Crystal record: MgSc2In (P4/mmm)

The starting structure is a calculated one from the Open Quantum Materials Database.

The geometry is from r2SCAN (our DFT code, 500 eV cutoff) under symmetry constraints. Values from the hybrid HSE06 (our DFT code) follow a separate relaxation.

Computing times, on virtual CPUs of a shared AMD EPYC server
Method | k-points | One run
r2SCAN (our DFT code) | 9×9×9 | 26 s on 1 CPU
LAK (VASP) | 9×9×9 | not given
HSE06 (our DFT code) | 7×7×7 | 42 s on 2 CPUs
One run is the wall time to compute the 4-atom cell from scratch, at fixed geometry with those k-points, plus any analysis of its bands, orbitals and charges, which differs between methods.

The plasma energy is the unscreened one, from the bands' slopes on the Fermi surface, which was sampled on a fine grid of its own, and not on the k-mesh. It is not the plasmon's energy, which is shifted by transitions between bands. Among metals that have been measured, Drude fits to optical data mostly come within 10% of such values for simple and noble metals. They are up to about 40% lower for transition metals and their compounds, and lower still for strongly correlated ones. The mean over directions is a root mean square. The resistivity is only the part that phonons cause in a perfect, ordered crystal, by the Boltzmann equation with harmonic phonons and no thermal expansion. In tests, half of 74 compounds measured 1.1 to 2 times r2SCAN's value, or 1.2 to 2.1 times PBEsol's, in part from their defects. A quarter measured more, carbides often several times as much, and a few about a third less than was computed. The mean over directions is the inverse of the mean conductivity, and is near a polycrystal's value. HSE06 tends to make a metal's bands too wide and its moments too large, so a GGA is often nearer to measurement.

The crystal is tetragonal (P4/mmm). Its primitive cell in POSCAR format:
MgSc2In
1.0
4.5756 0 0
0 4.5756 0
0 0 4.2857
Mg Sc In
1 2 1
Direct
0 0 0
0 0.5 0.5
0.5 0 0.5
0.5 0.5 0

Property | Method and value
Formation energy (eV/atom) | r2SCAN gives −0.367, HSE06 gives −0.352
Volume per atom (Å³) | r2SCAN gives 22.43, HSE06 gives 22.51
Resistivity from phonons at 300 K (mean over directions), in μΩ cm | r2SCAN gives 24.2
Drude plasma energy (mean over directions), in eV | r2SCAN gives 3.42

It has no band gap in r2SCAN, and the states at the Fermi level are mainly Sc d. It has none in HSE06 either.

At 0 K, r2SCAN finds no imaginary vibration in a supercell of 108 atoms.